Relaxed structures: InGaO3

A uniaxial stress strained InGaO3 along [010]. Positive strain is tensile. Indices refer to the conventional cell of the ordered crystal (Cm). The atoms and the rest of the lattice relaxed, so that the only stress is the imposed one.

InGaO3 (Cm), -1% uniaxial strain along [010], relaxed in PBE (VASP):
{"group": "Cm", "cell": {"a": 12.949, "b": 3.243, "c": 6.14, "beta": 101.06}, "sites": [["Ga", "2a", 0.0954, 0, 0.8024], ["Ga", "2a", 0.1577, 0.5, 0.3115], ["In", "2a", 0.3409, 0, 0.6628], ["In", "2a", 0.419, 0.5, 0.1848], ["O", "2a", 0.0077, 0.5, 0.2987], ["O", "2a", 0.0146, 0.5, 0.7768], ["O", "2a", 0.1552, 0, 0.1118], ["O", "2a", 0.1667, 0, 0.5591], ["O", "2a", 0.3155, 0.5, 0.4124], ["O", "2a", 0.3273, 0.5, 0.8797]]}

InGaO3 (Cm), +1% uniaxial strain along [010], relaxed in PBE (VASP):
{"group": "Cm", "cell": {"a": 12.825, "b": 3.308, "c": 6.136, "beta": 101.29}, "sites": [["Ga", "2a", 0.0948, 0, 0.8023], ["Ga", "2a", 0.1577, 0.5, 0.3106], ["In", "2a", 0.3409, 0, 0.6638], ["In", "2a", 0.42, 0.5, 0.1861], ["O", "2a", 0.0069, 0.5, 0.2976], ["O", "2a", 0.0155, 0.5, 0.776], ["O", "2a", 0.1537, 0, 0.1127], ["O", "2a", 0.1662, 0, 0.5593], ["O", "2a", 0.3154, 0.5, 0.4134], ["O", "2a", 0.3288, 0.5, 0.8781]]}

InGaO3 (Cm), +2% uniaxial strain along [010], relaxed in PBE (VASP):
{"group": "Cm", "cell": {"a": 12.76, "b": 3.341, "c": 6.136, "beta": 101.41}, "sites": [["Ga", "2a", 0.0946, 0, 0.8024], ["Ga", "2a", 0.1577, 0.5, 0.3101], ["In", "2a", 0.3409, 0, 0.6643], ["In", "2a", 0.4206, 0.5, 0.1866], ["O", "2a", 0.0064, 0.5, 0.297], ["O", "2a", 0.0161, 0.5, 0.7758], ["O", "2a", 0.1529, 0, 0.1132], ["O", "2a", 0.1659, 0, 0.5594], ["O", "2a", 0.3154, 0.5, 0.4139], ["O", "2a", 0.3295, 0.5, 0.8772]]}

InGaO3 (Cm), +2% uniaxial strain along [010], other dimensions held, relaxed in PBE (VASP):
{"group": "Cm", "cell": {"a": 12.888, "b": 3.341, "c": 6.138, "beta": 101.18}, "sites": [["Ga", "2a", 0.0934, 0, 0.8015], ["Ga", "2a", 0.1577, 0.5, 0.3097], ["In", "2a", 0.3403, 0, 0.6653], ["In", "2a", 0.421, 0.5, 0.1889], ["O", "2a", 0.0071, 0.5, 0.2956], ["O", "2a", 0.0153, 0.5, 0.7736], ["O", "2a", 0.1525, 0, 0.1122], ["O", "2a", 0.1664, 0, 0.5605], ["O", "2a", 0.3148, 0.5, 0.4136], ["O", "2a", 0.3315, 0.5, 0.879]]}
